Relaxed structures: YAlO3

A uniaxial stress strained YAlO3 along [001]. Positive strain is tensile. Indices refer to the conventional cell of the ordered crystal (Imma). The atoms and the rest of the lattice relaxed, so that the only stress is the imposed one.

YAlO3 (Imma), -0.75% uniaxial strain along [001], relaxed in PBEsol (VASP):
{"group": "Imma", "cell": {"a": 5.2, "b": 7.431, "c": 5.198}, "sites": [["Al", "4b", 0, 0, 0.5], ["O", "4e", 0, 0.25, 0.5899], ["O", "8g", 0.25, 0.0501, 0.25], ["Y", "4e", 0, 0.25, 0.015]]}

YAlO3 (Imma), -0.75% uniaxial strain along [001], relaxed in PBE (CP2K):
{"group": "Imma", "cell": {"a": 5.251, "b": 7.524, "c": 5.238}, "sites": [["Al", "4b", 0, 0, 0.5], ["O", "4e", 0, 0.25, 0.5911], ["O", "8g", 0.25, 0.0507, 0.25], ["Y", "4e", 0, 0.25, 0.0156]]}

YAlO3 (Imma), +0.75% uniaxial strain along [001], relaxed in PBEsol (VASP):
{"group": "Imma", "cell": {"a": 5.186, "b": 7.387, "c": 5.277}, "sites": [["Al", "4b", 0, 0, 0.5], ["O", "4e", 0, 0.25, 0.4087], ["O", "8g", 0.25, 0.0503, 0.75], ["Y", "4e", 0, 0.25, 0.9865]]}

YAlO3 (Imma), +0.75% uniaxial strain along [001], relaxed in PBE (CP2K):
{"group": "Imma", "cell": {"a": 5.24, "b": 7.478, "c": 5.317}, "sites": [["Al", "4b", 0, 0, 0.5], ["O", "4e", 0, 0.25, 0.5923], ["O", "8g", 0.25, 0.0509, 0.25], ["Y", "4e", 0, 0.25, 0.0142]]}

YAlO3 (Imma), +1.5% uniaxial strain along [001], relaxed in PBEsol (VASP):
{"group": "Imma", "cell": {"a": 5.179, "b": 7.367, "c": 5.316}, "sites": [["Al", "4b", 0, 0, 0.5], ["O", "4e", 0, 0.25, 0.4081], ["O", "8g", 0.25, 0.0504, 0.75], ["Y", "4e", 0, 0.25, 0.9872]]}

YAlO3 (Imma), +1.5% uniaxial strain along [001], relaxed in PBE (CP2K):
{"group": "Imma", "cell": {"a": 5.235, "b": 7.457, "c": 5.357}, "sites": [["Al", "4b", 0, 0, 0.5], ["O", "4e", 0, 0.25, 0.4072], ["O", "8g", 0.25, 0.051, 0.75], ["Y", "4e", 0, 0.25, 0.9864]]}

YAlO3 (Imma), +1.5% uniaxial strain along [001], other dimensions held, relaxed in PBEsol (VASP):
{"group": "Imma", "cell": {"a": 5.193, "b": 7.409, "c": 5.316}, "sites": [["Al", "4b", 0, 0, 0.5], ["O", "4e", 0, 0.25, 0.4077], ["O", "8g", 0.25, 0.0508, 0.75], ["Y", "4e", 0, 0.25, 0.9864]]}

YAlO3 (Imma), +1.5% uniaxial strain along [001], other dimensions held, relaxed in PBE (CP2K):
{"group": "Imma", "cell": {"a": 5.246, "b": 7.501, "c": 5.357}, "sites": [["Al", "4b", 0, 0, 0.5], ["O", "4e", 0, 0.25, 0.5933], ["O", "8g", 0.25, 0.0515, 0.25], ["Y", "4e", 0, 0.25, 0.0144]]}
